Relaxed structures: Ga2PSb

Films of Ga2PSb with (11-20) faces were cut to different thicknesses. Each has the bulk's composition, and bare surfaces. Indices refer to the conventional cell of the ordered crystal (P3m1). The in-plane lattice was held at the bulk's, and all atoms relaxed.

The (11-20) surface of Ga2PSb (P3m1), 4.1 Å film, relaxed in PBEsol (VASP):
8
Lattice="6.7386 0 0 0 7.0457 0 0 0 15.0347" pbc="T T F"
Sb 4.332 5.751 6.039
P 0.989 3.641 6.544
Ga 6.68 5.609 7.172
Ga 3.162 3.787 7.292
Ga 3.162 0.264 7.742
Ga 6.68 2.086 7.863
P 0.989 0.118 8.491
Sb 4.332 2.228 8.996

The (11-20) surface of Ga2PSb (P3m1), 6.1 Å film, relaxed in PBEsol (VASP):
12
Lattice="6.7386 0 0 0 7.0457 0 0 0 17.0695" pbc="T T F"
Sb 4.246 6.089 6.11
P 0.89 3.458 6.472
Ga 3.13 3.869 6.853
Ga 6.655 5.511 6.984
Sb 4.338 2.249 8.535
Ga 0.3 2.407 8.535
Ga 3.33 6.811 8.535
P 0.94 7.043 8.535
Ga 6.655 5.511 10.085
Ga 3.13 3.869 10.216
P 0.89 3.458 10.598
Sb 4.246 6.089 10.96

The (11-20) surface of Ga2PSb (P3m1), 8.1 Å film, relaxed in PBEsol (VASP):
16
Lattice="6.7386 0 0 0 7.0457 0 0 0 19.1042" pbc="T T F"
Sb 4.249 6.017 5.962
P 0.883 3.515 6.63
Ga 3.122 3.931 6.995
Ga 6.572 5.54 7.089
Ga 3.295 6.899 8.284
P 0.926 0.009 8.525
Ga 0.243 2.349 8.577
Sb 4.297 2.271 8.621
Sb 4.297 5.793 10.483
Ga 0.243 5.872 10.527
P 0.926 3.532 10.579
Ga 3.295 3.376 10.82
Ga 6.572 2.017 12.015
Ga 3.122 0.408 12.109
P 0.883 7.038 12.474
Sb 4.249 2.494 13.142
